Relaxed structures: Co4GeSi3

Hydrostatic pressure was applied to Co4GeSi3. The atoms and the lattice relaxed at each pressure.

Co4GeSi3 (R3), relaxed in SCAN (VASP):
{"group": "R3", "cell": {"a": 6.229, "c": 7.685}, "sites": [["Co", "3a", 0, 0, 0.6499], ["Co", "9b", 0.0231, 0.7618, 0.116], ["Ge", "3a", 0, 0, 0.3439], ["Si", "9b", 0.1085, 0.398, 0.5527]]}

Co4GeSi3 (R3), at 3 GPa, relaxed in r2SCAN (VASP):
{"group": "R3", "cell": {"a": 6.228, "c": 7.681}, "sites": [["Co", "3a", 0, 0, 0.6482], ["Co", "9b", 0.0226, 0.7612, 0.1166], ["Ge", "3a", 0, 0, 0.3441], ["Si", "9b", 0.1084, 0.3986, 0.5527]]}

Co4GeSi3 (R3), at 3 GPa, relaxed in PBEsol (VASP):
{"group": "R3", "cell": {"a": 6.229, "c": 7.68}, "sites": [["Co", "3a", 0, 0, 0.6483], ["Co", "9b", 0.0227, 0.7611, 0.1166], ["Ge", "3a", 0, 0, 0.3438], ["Si", "9b", 0.108, 0.398, 0.5527]]}

Co4GeSi3 (R3), at 6 GPa, relaxed in r2SCAN (VASP):
{"group": "R3", "cell": {"a": 6.203, "c": 7.651}, "sites": [["Co", "3a", 0, 0, 0.6486], ["Co", "9b", 0.0233, 0.7615, 0.1165], ["Ge", "3a", 0, 0, 0.3442], ["Si", "9b", 0.1081, 0.3986, 0.5526]]}

Co4GeSi3 (R3), at 6 GPa, relaxed in PBEsol (VASP):
{"group": "R3", "cell": {"a": 6.204, "c": 7.649}, "sites": [["Co", "3a", 0, 0, 0.6486], ["Co", "9b", 0.0233, 0.7615, 0.1164], ["Ge", "3a", 0, 0, 0.3439], ["Si", "9b", 0.1078, 0.398, 0.5527]]}

Co4GeSi3 (R3), at 6 GPa, relaxed in PBE (CP2K):
{"group": "R3", "cell": {"a": 6.267, "c": 7.743}, "sites": [["Co", "3a", 0, 0, 0.6485], ["Co", "9b", 0.0215, 0.7606, 0.1164], ["Ge", "3a", 0, 0, 0.3439], ["Si", "9b", 0.1086, 0.3982, 0.5528]]}

Co4GeSi3 (R3), at 12 GPa, relaxed in r2SCAN (VASP):
{"group": "R3", "cell": {"a": 6.157, "c": 7.595}, "sites": [["Co", "3a", 0, 0, 0.6491], ["Co", "9b", 0.0244, 0.7621, 0.1163], ["Ge", "3a", 0, 0, 0.3444], ["Si", "9b", 0.1077, 0.3986, 0.5525]]}

Co4GeSi3 (R3), at 12 GPa, relaxed in PBEsol (VASP):
{"group": "R3", "cell": {"a": 6.158, "c": 7.593}, "sites": [["Co", "3a", 0, 0, 0.6492], ["Co", "9b", 0.0244, 0.7621, 0.1163], ["Ge", "3a", 0, 0, 0.3442], ["Si", "9b", 0.1075, 0.3981, 0.5526]]}

Co4GeSi3 (R3), at 12 GPa, relaxed in SCAN (VASP):
{"group": "R3", "cell": {"a": 6.136, "c": 7.574}, "sites": [["Co", "3a", 0, 0, 0.6508], ["Co", "9b", 0.025, 0.7628, 0.1157], ["Ge", "3a", 0, 0, 0.3444], ["Si", "9b", 0.1078, 0.3981, 0.5525]]}

Co4GeSi3 (R3), at 12 GPa, relaxed in PBE (CP2K):
{"group": "R3", "cell": {"a": 6.216, "c": 7.68}, "sites": [["Co", "3a", 0, 0, 0.6492], ["Co", "9b", 0.023, 0.7614, 0.1161], ["Ge", "3a", 0, 0, 0.3441], ["Si", "9b", 0.1082, 0.3983, 0.5527]]}
